Relaxed structures: K2CoF2Br2

In K2CoF2Br2, every Co atom was replaced by Ni or Cu. Each began in the structure of K2CoF2Br2, and the atoms and the lattice relaxed within its symmetry.

K2CoF2Br2 (C2/m), spin-polarized, relaxed in BEEF-vdW (VASP):
{"group": "C2/m", "cell": {"a": 12.893, "b": 4.112, "c": 7.56, "beta": 121.74}, "sites": [["Br", "4i", 0.0485, 0.5, 0.2825], ["Co", "2a", 0, 0, 0], ["F", "4i", 0.1686, 0, 0.072], ["K", "4i", 0.1879, 0, 0.7303]]}

K2CoF2Br2 (C2/m), spin-polarized, relaxed in HISS (our DFT code):
{"group": "C2/m", "cell": {"a": 12.704, "b": 4.006, "c": 7.418, "beta": 121.39}, "sites": [["Br", "4i", 0.0483, 0.5, 0.2828], ["Co", "2a", 0, 0, 0], ["F", "4i", 0.1683, 0, 0.0706], ["K", "4i", 0.1894, 0, 0.7348]]}

K2NiF2Br2 (C2/m), spin-polarized, relaxed in PBEsol (our DFT code) (doubtful: two programs disagree under PBEsol):
{"group": "C2/m", "cell": {"a": 12.656, "b": 3.844, "c": 7.196, "beta": 120.24}, "sites": [["Br", "4i", 0.0439, 0.5, 0.2714], ["F", "4i", 0.1692, 0, 0.0736], ["K", "4i", 0.1885, 0, 0.7323], ["Ni", "2a", 0, 0, 0]]}

K2NiF2Br2 (C2/m), spin-polarized, relaxed in r2SCAN (our DFT code) (doubtful: two programs disagree under PBEsol):
{"group": "C2/m", "cell": {"a": 12.644, "b": 3.899, "c": 7.338, "beta": 120.89}, "sites": [["Br", "4i", 0.0478, 0.5, 0.2778], ["F", "4i", 0.1688, 0, 0.0712], ["K", "4i", 0.1874, 0, 0.7332], ["Ni", "2a", 0, 0, 0]]}

K2NiF2Br2 (C2/m), spin-polarized, relaxed in r2SCAN+rVV10 (our DFT code):
{"group": "C2/m", "cell": {"a": 12.519, "b": 3.868, "c": 7.268, "beta": 121.04}, "sites": [["Br", "4i", 0.0487, 0.5, 0.2801], ["F", "4i", 0.1703, 0, 0.0721], ["K", "4i", 0.1854, 0, 0.7301], ["Ni", "2a", 0, 0, 0]]}

K2NiF2Br2 (C2/m), spin-polarized, relaxed in HISS (our DFT code):
{"group": "C2/m", "cell": {"a": 12.728, "b": 3.921, "c": 7.37, "beta": 120.81}, "sites": [["Br", "4i", 0.0476, 0.5, 0.2786], ["F", "4i", 0.167, 0, 0.0703], ["K", "4i", 0.1892, 0, 0.7352], ["Ni", "2a", 0, 0, 0]]}

K2NiF2Br2 (C2/m), spin-polarized, relaxed in PBEsol+U (SIESTA):
{"group": "C2/m", "cell": {"a": 12.551, "b": 3.847, "c": 7.187, "beta": 120.17}, "sites": [["Br", "4i", 0.0449, 0.5, 0.2785], ["F", "4i", 0.1706, 0, 0.0723], ["K", "4i", 0.1897, 0, 0.7329], ["Ni", "2a", 0, 0, 0]]}

K2CuF2Br2 (C2/m), spin-polarized, unstable to distortion according to a learned potential, relaxed in PBEsol (our DFT code) (doubtful: two programs disagree under PBEsol):
{"group": "C2/m", "cell": {"a": 12.276, "b": 3.986, "c": 7.339, "beta": 120.74}, "sites": [["Br", "4i", 0.0469, 0.5, 0.284], ["Cu", "2a", 0, 0, 0], ["F", "4i", 0.1677, 0, 0.0713], ["K", "4i", 0.1875, 0, 0.7296]]}

K2CuF2Br2 (C2/m), spin-polarized, unstable to distortion according to a learned potential, relaxed in r2SCAN (our DFT code) (doubtful: two programs disagree under PBEsol):
{"group": "C2/m", "cell": {"a": 12.314, "b": 4.016, "c": 7.438, "beta": 121.24}, "sites": [["Br", "4i", 0.0493, 0.5, 0.2868], ["Cu", "2a", 0, 0, 0], ["F", "4i", 0.167, 0, 0.07], ["K", "4i", 0.1864, 0, 0.7308]]}

K2CuF2Br2 (C2/m), spin-polarized, unstable to distortion according to a learned potential, relaxed in BEEF-vdW (VASP):
{"group": "C2/m", "cell": {"a": 12.632, "b": 4.164, "c": 7.658, "beta": 121.35}, "sites": [["Br", "4i", 0.05, 0.5, 0.291], ["Cu", "2a", 0, 0, 0], ["F", "4i", 0.1665, 0, 0.0703], ["K", "4i", 0.1877, 0, 0.7305]]}

K2CuF2Br2 (C2/m), spin-polarized, unstable to distortion according to a learned potential, relaxed in r2SCAN+rVV10 (our DFT code):
{"group": "C2/m", "cell": {"a": 12.202, "b": 3.98, "c": 7.367, "beta": 121.45}, "sites": [["Br", "4i", 0.0504, 0.5, 0.2888], ["Cu", "2a", 0, 0, 0], ["F", "4i", 0.1685, 0, 0.0707], ["K", "4i", 0.1846, 0, 0.7281]]}

K2CuF2Br2 (C2/m), spin-polarized, unstable to distortion according to a learned potential, relaxed in HISS (our DFT code):
{"group": "C2/m", "cell": {"a": 12.423, "b": 4.018, "c": 7.458, "beta": 121.01}, "sites": [["Br", "4i", 0.0491, 0.5, 0.2868], ["Cu", "2a", 0, 0, 0], ["F", "4i", 0.1646, 0, 0.0688], ["K", "4i", 0.188, 0, 0.7321]]}

K2CuF2Br2 (C2/m), spin-polarized, unstable to distortion according to a learned potential, relaxed in PBEsol+U (SIESTA):
{"group": "C2/m", "cell": {"a": 12.253, "b": 3.957, "c": 7.28, "beta": 120.61}, "sites": [["Br", "4i", 0.0466, 0.5, 0.287], ["Cu", "2a", 0, 0, 0], ["F", "4i", 0.1697, 0, 0.0706], ["K", "4i", 0.1892, 0, 0.7305]]}
